Computed properties of ScTiAl2O6 (P-3m1)

This crystal was derived from LaYAl2O6 (P-3m1; itself made from YAlO3 by substitution) by replacing La by Sc, then replacing Y by Ti.

Method
The geometry is from PBEsol (VASP, 520 eV cutoff) under symmetry constraints. Values from the machine-learned potential PET-OMat-S follow a separate relaxation.

Computing times, on virtual CPUs of a shared server
Method | k-points | One run
PBEsol (VASP) | 11×11×3 | 3.5 min on 2 CPUs
rSCAN (VASP) | 11×11×3 | 23 min on 2 CPUs
PET-OMat-S | n/a | under 1 s on 1 CPU
One run is the wall time to compute the 10-atom cell from scratch, at fixed geometry with those k-points, plus any analysis of its bands, orbitals and charges, which differs between methods.

The density of states is a broadened average over interpolated bands, and can be 20% or more from the value at the Fermi level itself. PBEsol often misses the gap of magnetic compounds like this one. The spins were started parallel, and another order may lie lower.

Properties
Formation energy (eV/atom): PBEsol gives −3.173
Spin moment per atom (μB): PBEsol gives 0.10
Volume per atom (Å³): PBEsol gives 10.10, PET-OMat-S gives 10.36
Bulk modulus (GPa): PET-OMat-S gives 195
Density of states at E_F (states/eV per atom): PBEsol gives 0.18

It has no band gap in PBEsol, and the states at the Fermi level are mainly Ti d.

Stability
At 0 K, PET-OMat-S finds no imaginary vibration in a supercell of 40 atoms.

Structure
The crystal is trigonal (P-3m1). Its primitive cell in extended XYZ format, in Å:
10
Lattice="0 -2.7349 1.579 0 2.7349 1.579 -11.6928 0 0" pbc="T T T"
O -10.675 -0.912 1.579
O -4.804 0.912 1.579
O -1.018 0.912 1.579
O -6.889 -0.912 1.579
O -8.772 0 0
O -2.92 0 0
Al -2.918 0.912 1.579
Al -8.775 -0.912 1.579
Ti 0 0 0
Sc -5.846 0 0